Relaxed structures: CoNi2Sb

One point defect at a time was put into CoNi2Sb: Co vacancy; Sb vacancy; C interstitial. The perfect cell has 32 atoms. Its lattice was held, and the atoms relaxed.

CoNi2Sb (P4/mmm), relaxed in PBEsol (our DFT code):
{"group": "P4/mmm", "cell": {"a": 3.636, "c": 3.719}, "sites": [["Co", "1a", 0, 0, 0], ["Ni", "2e", 0, 0.5, 0.5], ["Sb", "1c", 0.5, 0.5, 0]]}

CoNi2Sb (P4/mmm), relaxed in SG4 (VASP):
{"group": "P4/mmm", "cell": {"a": 3.638, "c": 3.721}, "sites": [["Co", "1a", 0, 0, 0], ["Ni", "2e", 0, 0.5, 0.5], ["Sb", "1c", 0.5, 0.5, 0]]}

CoNi2Sb (P4/mmm), relaxed in r2SCAN+rVV10 (our DFT code):
{"group": "P4/mmm", "cell": {"a": 3.638, "c": 3.712}, "sites": [["Co", "1a", 0, 0, 0], ["Ni", "2e", 0, 0.5, 0.5], ["Sb", "1c", 0.5, 0.5, 0]]}

A neutral Co vacancy in CoNi2Sb (P4/mmm), 32-atom cell, relaxed in r2SCAN (our DFT code):
{"group": "I4/mmm", "cell": {"a": 10.326, "c": 7.449}, "sites": [["Co", "2b", 0, 0, 0.5], ["Co", "4c", 0, 0.5, 0], ["Co", "8h", 0.2465, 0.2465, 0], ["Ni", "16k", 0.1249, 0.3751, 0.25], ["Ni", "16m", 0.1258, 0.1258, 0.2519], ["Sb", "8i", 0, 0.2452, 0], ["Sb", "8j", 0, 0.2499, 0.5]]}

A neutral Co vacancy in CoNi2Sb (P4/mmm), 32-atom cell, relaxed in PBEsol (our DFT code):
{"group": "I4/mmm", "cell": {"a": 10.285, "c": 7.437}, "sites": [["Co", "2b", 0, 0, 0.5], ["Co", "4c", 0, 0.5, 0], ["Co", "8h", 0.2467, 0.2467, 0], ["Ni", "16k", 0.1248, 0.3752, 0.25], ["Ni", "16m", 0.1257, 0.1257, 0.2521], ["Sb", "8i", 0, 0.2448, 0], ["Sb", "8j", 0, 0.2501, 0.5]]}

A neutral Co vacancy in CoNi2Sb (P4/mmm), 32-atom cell, relaxed in r2SCAN+rVV10 (our DFT code):
{"group": "I4/mmm", "cell": {"a": 10.291, "c": 7.423}, "sites": [["Co", "2b", 0, 0, 0.5], ["Co", "4c", 0, 0.5, 0], ["Co", "8h", 0.2467, 0.2467, 0], ["Ni", "16k", 0.1249, 0.3751, 0.25], ["Ni", "16m", 0.1257, 0.1257, 0.2518], ["Sb", "8i", 0, 0.2449, 0], ["Sb", "8j", 0, 0.25, 0.5]]}

A neutral Sb vacancy in CoNi2Sb (P4/mmm), 32-atom cell, spin-polarized, relaxed in r2SCAN (our DFT code):
{"group": "I4/mmm", "cell": {"a": 10.326, "c": 7.449}, "sites": [["Co", "8i", 0, 0.2322, 0], ["Co", "8j", 0, 0.2508, 0.5], ["Ni", "16k", 0.1251, 0.3749, 0.25], ["Ni", "16m", 0.1219, 0.1219, 0.2468], ["Sb", "2b", 0, 0, 0.5], ["Sb", "4c", 0, 0.5, 0], ["Sb", "8h", 0.2498, 0.2498, 0.5]]}

A neutral Sb vacancy in CoNi2Sb (P4/mmm), 32-atom cell, spin-polarized, relaxed in PBEsol (our DFT code):
{"group": "I4/mmm", "cell": {"a": 10.285, "c": 7.437}, "sites": [["Co", "8i", 0, 0.238, 0], ["Co", "8j", 0, 0.2516, 0.5], ["Ni", "16k", 0.1256, 0.3744, 0.25], ["Ni", "16m", 0.1208, 0.1208, 0.2417], ["Sb", "2b", 0, 0, 0.5], ["Sb", "4c", 0, 0.5, 0], ["Sb", "8h", 0.2488, 0.2488, 0.5]]}

A neutral Sb vacancy in CoNi2Sb (P4/mmm), 32-atom cell, spin-polarized, relaxed in r2SCAN+rVV10 (our DFT code):
{"group": "I4/mmm", "cell": {"a": 10.291, "c": 7.423}, "sites": [["Co", "8i", 0, 0.2321, 0], ["Co", "8j", 0, 0.2507, 0.5], ["Ni", "16k", 0.1251, 0.3749, 0.25], ["Ni", "16m", 0.1218, 0.1218, 0.2464], ["Sb", "2b", 0, 0, 0.5], ["Sb", "4c", 0, 0.5, 0], ["Sb", "8h", 0.2497, 0.2497, 0.5]]}

A neutral C interstitial in CoNi2Sb (P4/mmm), 32-atom cell, relaxed in r2SCAN (our DFT code):
{"group": "I4/mmm", "cell": {"a": 10.326, "c": 7.449}, "sites": [["C", "2a", 0, 0, 0], ["Co", "4d", 0, 0.5, 0.25], ["Co", "4e", 0, 0, 0.2447], ["Co", "8f", 0.25, 0.25, 0.25], ["Ni", "8h", 0.1254, 0.1254, 0.5], ["Ni", "8h", 0.1292, 0.1292, 0], ["Ni", "16l", 0.1229, 0.374, 0], ["Sb", "16n", 0, 0.2539, 0.2564]]}

A neutral C interstitial in CoNi2Sb (P4/mmm), 32-atom cell, relaxed in PBEsol (our DFT code):
{"group": "I4/mmm", "cell": {"a": 10.285, "c": 7.437}, "sites": [["C", "2b", 0, 0, 0.5], ["Co", "4d", 0, 0.5, 0.25], ["Co", "4e", 0, 0, 0.2546], ["Co", "8f", 0.25, 0.25, 0.25], ["Ni", "8h", 0.1254, 0.1254, 0], ["Ni", "8h", 0.1292, 0.1292, 0.5], ["Ni", "16l", 0.1229, 0.374, 0.5], ["Sb", "16n", 0, 0.2539, 0.2438]]}

A neutral C interstitial in CoNi2Sb (P4/mmm), 32-atom cell, relaxed in SG4 (VASP):
{"group": "I4/mmm", "cell": {"a": 10.289, "c": 7.443}, "sites": [["C", "2b", 0, 0, 0.5], ["Co", "4d", 0, 0.5, 0.25], ["Co", "4e", 0, 0, 0.2545], ["Co", "8f", 0.25, 0.25, 0.25], ["Ni", "8h", 0.1254, 0.1254, 0], ["Ni", "8h", 0.1293, 0.1293, 0.5], ["Ni", "16l", 0.123, 0.3741, 0.5], ["Sb", "16n", 0, 0.2538, 0.2439]]}

A neutral C interstitial in CoNi2Sb (P4/mmm), 32-atom cell, relaxed in r2SCAN+rVV10 (our DFT code):
{"group": "I4/mmm", "cell": {"a": 10.291, "c": 7.423}, "sites": [["C", "2b", 0, 0, 0.5], ["Co", "4d", 0, 0.5, 0.25], ["Co", "4e", 0, 0, 0.2547], ["Co", "8f", 0.25, 0.25, 0.25], ["Ni", "8h", 0.1254, 0.1254, 0], ["Ni", "8h", 0.1293, 0.1293, 0.5], ["Ni", "16l", 0.1229, 0.3741, 0.5], ["Sb", "16n", 0, 0.2538, 0.2438]]}
